Relaxed structures: SrHfO3

A uniaxial stress strained SrHfO3 along [100]. Positive strain is tensile. Indices refer to the conventional cell of the ordered crystal (Cmcm). The atoms and the rest of the lattice relaxed, so that the only stress is the imposed one.

SrHfO3 (Cmcm), relaxed in HSE06 (VASP):
{"group": "Cmcm", "cell": {"a": 5.922, "b": 12.343, "c": 5.72}, "sites": [["Hf", "4c", 0, 0.4429, 0.75], ["O", "4c", 0, 0.2924, 0.75], ["O", "8e", 0.2237, 0.5, 0], ["Sr", "4c", 0, 0.1045, 0.75]]}

SrHfO3 (Cmcm), relaxed in PBEsol (VASP):
{"group": "Cmcm", "cell": {"a": 5.877, "b": 12.328, "c": 5.699}, "sites": [["Hf", "4c", 0, 0.4429, 0.75], ["O", "4c", 0, 0.2917, 0.75], ["O", "8e", 0.2262, 0.5, 0], ["Sr", "4c", 0, 0.1042, 0.75]]}

SrHfO3 (Cmcm), relaxed in r2SCAN (VASP):
{"group": "Cmcm", "cell": {"a": 5.9, "b": 12.409, "c": 5.715}, "sites": [["Hf", "4c", 0, 0.4431, 0.75], ["O", "4c", 0, 0.293, 0.75], ["O", "8e", 0.225, 0.5, 0], ["Sr", "4c", 0, 0.1052, 0.75]]}

SrHfO3 (Cmcm), -2% uniaxial strain along [100], relaxed in HSE06 (VASP):
{"group": "Cmcm", "cell": {"a": 5.804, "b": 12.449, "c": 5.716}, "sites": [["Hf", "4c", 0, 0.4427, 0.75], ["O", "4c", 0, 0.2934, 0.75], ["O", "8e", 0.2266, 0.5, 0], ["Sr", "4c", 0, 0.1065, 0.75]]}

SrHfO3 (Cmcm), -2% uniaxial strain along [100], relaxed in PBEsol (VASP):
{"group": "Cmcm", "cell": {"a": 5.759, "b": 12.437, "c": 5.695}, "sites": [["Hf", "4c", 0, 0.4427, 0.75], ["O", "4c", 0, 0.2928, 0.75], ["O", "8e", 0.2291, 0.5, 0], ["Sr", "4c", 0, 0.1064, 0.75]]}

SrHfO3 (Cmcm), -2% uniaxial strain along [100], relaxed in r2SCAN (VASP):
{"group": "Cmcm", "cell": {"a": 5.783, "b": 12.518, "c": 5.711}, "sites": [["Hf", "4c", 0, 0.443, 0.75], ["O", "4c", 0, 0.294, 0.75], ["O", "8e", 0.228, 0.5, 0], ["Sr", "4c", 0, 0.1073, 0.75]]}

SrHfO3 (Cmcm), -1% uniaxial strain along [100], relaxed in HSE06 (VASP):
{"group": "Cmcm", "cell": {"a": 5.863, "b": 12.396, "c": 5.718}, "sites": [["Hf", "4c", 0, 0.4428, 0.75], ["O", "4c", 0, 0.2929, 0.75], ["O", "8e", 0.2251, 0.5, 0], ["Sr", "4c", 0, 0.1055, 0.75]]}

SrHfO3 (Cmcm), -1% uniaxial strain along [100], relaxed in PBEsol (VASP):
{"group": "Cmcm", "cell": {"a": 5.818, "b": 12.383, "c": 5.697}, "sites": [["Hf", "4c", 0, 0.4428, 0.75], ["O", "4c", 0, 0.2923, 0.75], ["O", "8e", 0.2276, 0.5, 0], ["Sr", "4c", 0, 0.1053, 0.75]]}

SrHfO3 (Cmcm), -1% uniaxial strain along [100], relaxed in r2SCAN (VASP):
{"group": "Cmcm", "cell": {"a": 5.842, "b": 12.464, "c": 5.713}, "sites": [["Hf", "4c", 0, 0.4431, 0.75], ["O", "4c", 0, 0.2935, 0.75], ["O", "8e", 0.2265, 0.5, 0], ["Sr", "4c", 0, 0.1063, 0.75]]}

SrHfO3 (Cmcm), +1% uniaxial strain along [100], relaxed in HSE06 (VASP):
{"group": "Cmcm", "cell": {"a": 5.982, "b": 12.289, "c": 5.723}, "sites": [["Hf", "4c", 0, 0.443, 0.75], ["O", "4c", 0, 0.2918, 0.75], ["O", "8e", 0.2222, 0.5, 0], ["Sr", "4c", 0, 0.1034, 0.75]]}

SrHfO3 (Cmcm), +1% uniaxial strain along [100], relaxed in PBEsol (VASP):
{"group": "Cmcm", "cell": {"a": 5.935, "b": 12.273, "c": 5.702}, "sites": [["Hf", "4c", 0, 0.443, 0.75], ["O", "4c", 0, 0.2912, 0.75], ["O", "8e", 0.2247, 0.5, 0], ["Sr", "4c", 0, 0.1032, 0.75]]}

SrHfO3 (Cmcm), +1% uniaxial strain along [100], relaxed in r2SCAN (VASP):
{"group": "Cmcm", "cell": {"a": 5.96, "b": 12.354, "c": 5.718}, "sites": [["Hf", "4c", 0, 0.4432, 0.75], ["O", "4c", 0, 0.2924, 0.75], ["O", "8e", 0.2236, 0.5, 0], ["Sr", "4c", 0, 0.1041, 0.75]]}

SrHfO3 (Cmcm), +2% uniaxial strain along [100], relaxed in HSE06 (VASP):
{"group": "Cmcm", "cell": {"a": 6.041, "b": 12.235, "c": 5.725}, "sites": [["Hf", "4c", 0, 0.4431, 0.75], ["O", "4c", 0, 0.2913, 0.75], ["O", "8e", 0.2208, 0.5, 0], ["Sr", "4c", 0, 0.1024, 0.75]]}

SrHfO3 (Cmcm), +2% uniaxial strain along [100], relaxed in PBEsol (VASP):
{"group": "Cmcm", "cell": {"a": 5.994, "b": 12.219, "c": 5.704}, "sites": [["Hf", "4c", 0, 0.4431, 0.75], ["O", "4c", 0, 0.2906, 0.75], ["O", "8e", 0.2233, 0.5, 0], ["Sr", "4c", 0, 0.1021, 0.75]]}

SrHfO3 (Cmcm), +2% uniaxial strain along [100], relaxed in r2SCAN (VASP):
{"group": "Cmcm", "cell": {"a": 6.019, "b": 12.299, "c": 5.721}, "sites": [["Hf", "4c", 0, 0.4433, 0.75], ["O", "4c", 0, 0.2919, 0.75], ["O", "8e", 0.2221, 0.5, 0], ["Sr", "4c", 0, 0.1031, 0.75]]}

SrHfO3 (Cmcm), +2% uniaxial strain along [100], other dimensions held, relaxed in HSE06 (VASP):
{"group": "Cmcm", "cell": {"a": 6.041, "b": 12.343, "c": 5.72}, "sites": [["Hf", "4c", 0, 0.4429, 0.75], ["O", "4c", 0, 0.2921, 0.75], ["O", "8e", 0.2208, 0.5, 0], ["Sr", "4c", 0, 0.1034, 0.75]]}

SrHfO3 (Cmcm), +2% uniaxial strain along [100], other dimensions held, relaxed in PBEsol (VASP):
{"group": "Cmcm", "cell": {"a": 5.994, "b": 12.328, "c": 5.699}, "sites": [["Hf", "4c", 0, 0.4429, 0.75], ["O", "4c", 0, 0.2915, 0.75], ["O", "8e", 0.2233, 0.5, 0], ["Sr", "4c", 0, 0.1031, 0.75]]}

SrHfO3 (Cmcm), +2% uniaxial strain along [100], other dimensions held, relaxed in r2SCAN (VASP):
{"group": "Cmcm", "cell": {"a": 6.019, "b": 12.409, "c": 5.715}, "sites": [["Hf", "4c", 0, 0.4431, 0.75], ["O", "4c", 0, 0.2927, 0.75], ["O", "8e", 0.2221, 0.5, 0], ["Sr", "4c", 0, 0.1041, 0.75]]}
